Magnetic moments of Cd2CrP2O9 (Cc)

The starting structure is that of Zn2VP2O9 (I4cm), with V replaced by Cr, and Zn replaced by Cd.

Method
VASP relaxed the atoms and the lattice in PBE+U, with PBE PAW potentials (O, P, Cr_pv, Cd), a 520 eV cutoff, Gaussian smearing of 0.05 eV, U = 3.7 eV on Cr d and 4×4×4 k-points along the computed cell's own vectors. r2SCAN was run once at that geometry, with no U, from the same starting spins. Its potential for Cr has the 3p shell in the core. The spins are collinear and spin–orbit coupling is left out, so no moment has an orbital part. An atom's moment is the part within a sphere round it, so the atoms' moments needn't add up to the cell's. In a test, such moments on V to Ni lay typically 0.2 to 0.4 μB from measured ordered moments. In a test, a search of spin orders like the one below ended with antiparallel spins for three in four known antiferromagnets, and with parallel ones for seven in eight ferromagnets.

Computing times, on virtual CPUs of a shared Intel Xeon server
Method | k-points | Work | Runs | Total CPU time
PBE+U (VASP) | 4×4×4 | 1 cell of 28 atoms, relaxed | 15 | 20 h
r2SCAN (VASP) | 4×4×4 | 1 cell of 28 atoms, fixed geometry | 1 | 4.2 h
A total includes any relaxation, mostly from another method's geometry, and further runs for band edges, spin states, other properties or references, whose cells and meshes can differ.

The relaxed crystal lies within 0.1 Å of the higher symmetry Iba2. In a test of crystals so near a higher symmetry, about one in twenty had stopped over 1 meV per atom short of its minimum. The PBE+U formation energy is against the pure elements, each relaxed by the same method but with no U on Cr. It includes the fitted corrections of Wang et al. (2021) that the Materials Project uses: −0.687 eV for each O and −1.999 eV for each Cr. In a test on known compounds, such values lay typically 0.05 eV per atom from measured enthalpies, and over 0.18 in one case of ten. It doesn't show whether the crystal is stable against other compounds.

Results
Property | Method and value
Net spin moment of the 28-atom cell | PBE+U gives 4.00 μB, r2SCAN gives 4.00 μB
Formation energy | PBE+U gives −2.193 eV/atom
Volume | PBE+U gives 15.02 Å³ per atom

In PBE+U the state given has parallel spins, and a gap at the computed k-points. Its spins started with sizes of 4 μB on Cr. The crystal was first relaxed from a start with parallel spins, and one other pattern of signs was then tried at that geometry. The first state was taken further. The other had antiparallel spins that cancel, and lay 42 meV per atom of Cr above it. An order that wasn't tried may lie lower. While the symmetry was kept, the lowest of these states had partly filled d levels and no gap. So it was relaxed again with no symmetry, which lets the d orbitals fill otherwise. That lowered it by 14 meV per atom, and gave the structure and values here. The orders weren't compared again. Any distortions of under 0.02 Å were then averaged out. The crystal started in the space group I4cm and ended in Cc. That change may belong to this one state at 0 K, and need not be seen in a sample.

Structure
The crystal is monoclinic (Cc). Its 28-atom cell in POSCAR format:
Cd2CrP2O9
1.0
-4.5258 4.5077 5.1118
4.5665 -4.5077 5.1478
4.5258 4.5077 -5.1117
O P Cr Cd
18 4 2 4
Direct
0.0647 0.0623 0.997
0.6517 0.1517 0.2774
0.7193 0.6981 0.7015
0.5362 0.5105 0.3143
0.4961 0.1981 0.9783
0.5647 0.5623 0.9971
0.1956 0.222 0.685
0.6458 0.8845 0.5091
0.1509 0.8761 0.5016
0.9962 0.0183 0.2978
0.8749 0.3845 0.2382
0.0365 0.722 0.0259
0.22 0.5183 0.0215
0.874 0.3761 0.7247
0.6957 0.0105 0.9738
0.3737 0.6517 0.4995
0.3749 0.134 0.4879
0.1456 0.634 0.7585
0.0709 0.5663 0.8731
0.5705 0.6976 0.5041
0.1927 0.0663 0.4949
0.693 0.1976 0.1266
0.4043 0.404 0.9995
0.904 0.904 0.9992
0.8495 0.0885 0.5038
0.0842 0.5885 0.2386
0.3489 0.849 0.7639
0.5846 0.349 0.4996

Spin moments in μB, in the same order of atoms:
PBE+U: −0.18 0.00 −0.02 −0.01 −0.02 −0.18 0.00 0.00 0.00 −0.02 0.00 0.00 −0.02 0.00 −0.01 0.00 0.00 0.00 0.00 0.00 0.00 0.00 2.18 2.18 0.00 0.00 0.00 0.00
r2SCAN: −0.13 0.00 −0.01 0.00 −0.01 −0.13 0.00 0.00 0.00 −0.01 0.00 0.00 −0.01 0.00 0.00 0.00 0.00 0.00 0.00 0.00 0.00 0.00 2.06 2.06 0.00 0.00 0.00 0.00